Relaxed structures: In5Ge

The outermost plane of In on both faces of a (010) film of In5Ge was replaced by Al, Ga or Sn. The film has 6 atoms in its cell. They relaxed, at the in-plane lattice that an earlier step gave it.

A (010) film of In5Ge, about 8 Å thick, relaxed in PBEsol (GPAW):
6
Lattice="3.3979 0 0 0 5.299 0 0 0 18.8596" pbc="T T F"
In 1.699 2.649 6.75
In 0 0 6.961
Ge 1.699 0 9.43
In 0 2.649 9.43
In 0 0 11.899
In 1.699 2.649 12.109

A (010) film of In5Ge, about 8 Å thick, relaxed in SG4 (VASP):
6
Lattice="3.3979 0 0 0 5.299 0 0 0 18.8596" pbc="T T F"
In 1.699 2.649 6.746
In 0 0 6.966
Ge 1.699 0 9.43
In 0 2.649 9.43
In 0 0 11.893
In 1.699 2.649 12.114

A (010) film of In5Ge, about 8 Å thick, relaxed in r2SCAN (VASP):
6
Lattice="3.3979 0 0 0 5.299 0 0 0 18.8596" pbc="T T F"
In 1.699 2.649 6.694
In 0 0 6.942
Ge 1.699 0 9.43
In 0 2.649 9.43
In 0 0 11.918
In 1.699 2.649 12.166

A (010) film of In5Ge, about 8 Å thick, with Al for the outermost In, relaxed in PBEsol (GPAW):
6
Lattice="3.3979 0 0 0 5.299 0 0 0 18.3598" pbc="T T F"
In 0 0 6.698
Al 1.699 2.649 6.78
Ge 1.699 0 9.18
In 0 2.649 9.18
Al 1.699 2.649 11.58
In 0 0 11.662

A (010) film of In5Ge, about 8 Å thick, with Al for the outermost In, relaxed in SG4 (VASP):
6
Lattice="3.3979 0 0 0 5.299 0 0 0 18.3598" pbc="T T F"
In 0 0 6.697
Al 1.699 2.649 6.787
Ge 1.699 0 9.18
In 0 2.649 9.18
Al 1.699 2.649 11.573
In 0 0 11.663

A (010) film of In5Ge, about 8 Å thick, with Al for the outermost In, relaxed in r2SCAN (VASP):
6
Lattice="3.3979 0 0 0 5.299 0 0 0 18.3598" pbc="T T F"
In 0 0 6.649
Al 1.699 2.649 6.743
Ge 1.699 0 9.18
In 0 2.649 9.18
Al 1.699 2.649 11.617
In 0 0 11.711

A (010) film of In5Ge, about 8 Å thick, with Ga for the outermost In, relaxed in PBEsol (GPAW):
6
Lattice="3.3979 0 0 0 5.299 0 0 0 18.3598" pbc="T T F"
In 0 0 6.728
Ga 1.699 2.649 6.772
Ge 1.699 0 9.18
In 0 2.649 9.18
In 0 0 11.631
Ga 1.699 2.649 11.588

A (010) film of In5Ge, about 8 Å thick, with Ga for the outermost In, relaxed in SG4 (VASP):
6
Lattice="3.3979 0 0 0 5.299 0 0 0 18.3598" pbc="T T F"
In 0 0 6.729
Ga 1.699 2.649 6.772
Ge 1.699 0 9.18
In 0 2.649 9.18
In 0 0 11.631
Ga 1.699 2.649 11.588

A (010) film of In5Ge, about 8 Å thick, with Ga for the outermost In, relaxed in r2SCAN (VASP):
6
Lattice="3.3979 0 0 0 5.299 0 0 0 18.3598" pbc="T T F"
In 0 0 6.692
Ga 1.699 2.649 6.74
Ge 1.699 0 9.18
In 0 2.649 9.18
Ga 1.699 2.649 11.62
In 0 0 11.668

A (010) film of In5Ge, about 8 Å thick, with Sn for the outermost In, relaxed in PBEsol (GPAW):
6
Lattice="3.3979 0 0 0 5.299 0 0 0 18.3598" pbc="T T F"
Sn 1.699 2.649 6.589
In 0 0 6.713
Ge 1.699 0 9.18
In 0 2.649 9.18
In 0 0 11.647
Sn 1.699 2.649 11.771

A (010) film of In5Ge, about 8 Å thick, with Sn for the outermost In, relaxed in SG4 (VASP):
6
Lattice="3.3979 0 0 0 5.299 0 0 0 18.3598" pbc="T T F"
Sn 1.699 2.649 6.59
In 0 0 6.719
Ge 1.699 0 9.18
In 0 2.649 9.18
In 0 0 11.641
Sn 1.699 2.649 11.77

A (010) film of In5Ge, about 8 Å thick, with Sn for the outermost In, relaxed in r2SCAN (VASP):
6
Lattice="3.3979 0 0 0 5.299 0 0 0 18.3598" pbc="T T F"
Sn 1.699 2.649 6.525
In 0 0 6.683
Ge 1.699 0 9.18
In 0 2.649 9.18
In 0 0 11.677
Sn 1.699 2.649 11.835
